Relaxed structures: V2O5

In V2O5, every O atom was replaced by S or Se. Each began in the structure of V2O5, and the atoms and the lattice relaxed within its symmetry.

V2O5 (Pmmn), relaxed in HSE06+D3(BJ) (our DFT code):
{"group": "Pmmn", "origin": 2, "cell": {"a": 3.524, "b": 11.383, "c": 4.352}, "sites": [["O", "2a", 0.25, 0.25, 0.0001], ["O", "4e", 0.25, 0.105, 0.4681], ["O", "4e", 0.25, 0.5687, 0.9949], ["V", "4e", 0.25, 0.1016, 0.1118]]}

V2O5 (Pmmn), relaxed in vdW-DF-C09 (SIESTA):
{"group": "Pmmn", "origin": 2, "cell": {"a": 3.538, "b": 11.668, "c": 4.111}, "sites": [["O", "2a", 0.25, 0.25, 0.0083], ["O", "4e", 0.25, 0.1026, 0.499], ["O", "4e", 0.25, 0.5688, 0.9996], ["V", "4e", 0.25, 0.1022, 0.1106]]}

V2S5 (Pmmn), relaxed in r2SCAN+D3(BJ) (our DFT code):
{"group": "Pmmn", "origin": 2, "cell": {"a": 4.262, "b": 13.818, "c": 5.827}, "sites": [["S", "2a", 0.25, 0.25, 0.9639], ["S", "4e", 0.25, 0.1091, 0.4543], ["S", "4e", 0.25, 0.5697, 0.0313], ["V", "4e", 0.25, 0.1013, 0.1118]]}

V2S5 (Pmmn), relaxed in rVV10 (our DFT code):
{"group": "Pmmn", "origin": 2, "cell": {"a": 4.287, "b": 14.017, "c": 5.825}, "sites": [["S", "2a", 0.25, 0.25, 0.9615], ["S", "4e", 0.25, 0.1098, 0.4587], ["S", "4e", 0.25, 0.5705, 0.0375], ["V", "4e", 0.25, 0.1019, 0.1117]]}

V2S5 (Pmmn), relaxed in HSE06+D3(BJ) (our DFT code):
{"group": "Pmmn", "origin": 2, "cell": {"a": 4.221, "b": 13.649, "c": 5.697}, "sites": [["S", "2a", 0.25, 0.25, 0.9587], ["S", "4e", 0.25, 0.1091, 0.4594], ["S", "4e", 0.25, 0.5694, 0.0338], ["V", "4e", 0.25, 0.1014, 0.1138]]}

V2S5 (Pmmn), relaxed in vdW-DF-C09 (SIESTA):
{"group": "Pmmn", "origin": 2, "cell": {"a": 4.215, "b": 13.844, "c": 5.554}, "sites": [["S", "2a", 0.25, 0.25, 0.9624], ["S", "4e", 0.25, 0.106, 0.4777], ["S", "4e", 0.25, 0.5723, 0.0479], ["V", "4e", 0.25, 0.1006, 0.1146]]}

V2Se5 (Pmmn), relaxed in r2SCAN+D3(BJ) (our DFT code):
{"group": "Pmmn", "origin": 2, "cell": {"a": 4.446, "b": 14.588, "c": 6.106}, "sites": [["Se", "2a", 0.25, 0.25, 0.9611], ["Se", "4e", 0.25, 0.1083, 0.4595], ["Se", "4e", 0.25, 0.571, 0.0452], ["V", "4e", 0.25, 0.1012, 0.111]]}

V2Se5 (Pmmn), relaxed in rVV10 (our DFT code):
{"group": "Pmmn", "origin": 2, "cell": {"a": 4.472, "b": 14.853, "c": 6.103}, "sites": [["Se", "2a", 0.25, 0.25, 0.9566], ["Se", "4e", 0.25, 0.1088, 0.4646], ["Se", "4e", 0.25, 0.5718, 0.0546], ["V", "4e", 0.25, 0.102, 0.1103]]}

V2Se5 (Pmmn), relaxed in HSE06+D3(BJ) (our DFT code):
{"group": "Pmmn", "origin": 2, "cell": {"a": 4.389, "b": 14.379, "c": 5.923}, "sites": [["Se", "2a", 0.25, 0.25, 0.9546], ["Se", "4e", 0.25, 0.1074, 0.4688], ["Se", "4e", 0.25, 0.5711, 0.0508], ["V", "4e", 0.25, 0.1012, 0.114]]}

V2Se5 (Pmmn), relaxed in vdW-DF-C09 (SIESTA):
{"group": "Pmmn", "origin": 2, "cell": {"a": 4.423, "b": 14.625, "c": 5.859}, "sites": [["Se", "2a", 0.25, 0.25, 0.9649], ["Se", "4e", 0.25, 0.1051, 0.4798], ["Se", "4e", 0.25, 0.5742, 0.0593], ["V", "4e", 0.25, 0.1, 0.1133]]}
